BaSr2Ga (P4mm)

BaSr2Ga was modelled from BaSr2Zn (P4mm) by replacing Zn by Ga.

Method
Our DFT code relaxed the cell in r2SCAN, with our DFT code's soft PAW datasets, plane waves to 500 eV, Gaussian smearing of 0.1 eV. A copy was also relaxed with PBEsol (our DFT code).

Computing times, on virtual CPUs of a shared Intel Xeon server
Method | k-points | One run
r2SCAN (our DFT code) | 9×9×4 | 81 s on 1 CPU
PBEsol (our DFT code) | 9×9×4 | 35 s on 1 CPU
OFR2 (VASP) | 9×9×4 | not given
MS2 (GPAW) | 9×9×4 | not given
HSE06 (our DFT code) | 7×7×3 | 2.1 min on 2 CPUs
One run is the wall time to compute the 4-atom cell from scratch, at fixed geometry with those k-points, plus any analysis of its bands, orbitals and charges, which differs between methods.

The plasma energy is the unscreened one, from the bands' slopes on the Fermi surface, which was sampled on a fine grid of its own, and not on the k-mesh. It is not the plasmon's energy, which is shifted by transitions between bands. Among metals that have been measured, Drude fits to optical data mostly come within 10% of such values for simple and noble metals. They are up to about 40% lower for transition metals and their compounds, and lower still for strongly correlated ones. The mean over directions is a root mean square. The resistivity is only the part that phonons cause in a perfect, ordered crystal, by the Boltzmann equation with harmonic phonons and no thermal expansion. In tests, half of 74 compounds measured 1.1 to 2 times r2SCAN's value, or 1.2 to 2.1 times PBEsol's, in part from their defects. A quarter measured more, carbides often several times as much, and a few about a third less than was computed. The mean over directions is the inverse of the mean conductivity, and is near a polycrystal's value.

Properties
Property | r2SCAN | PBEsol
Formation energy (eV/atom) | −0.220 | −0.196
Volume per atom (Å³) | 44.27 | 41.25
Resistivity from phonons at 300 K (mean over directions), in μΩ cm | 49.5 | 54.4
Drude plasma energy (mean over directions), in eV | 2.62 | 2.52

It has no band gap in r2SCAN. It has none in HSE06 either.

Stability
At 0 K, r2SCAN finds no imaginary vibration in a supercell of 72 atoms.

Structure
The crystal is tetragonal (P4mm). Its primitive cell in extended XYZ format, in Å:
4
Lattice="4.0906 0 0 0 4.0906 0 0 0 10.5822" pbc="T T T"
Ga 2.045 2.045 2.096
Sr 0 0 3.782
Sr 2.045 2.045 7.074
Ba 0 0 0.086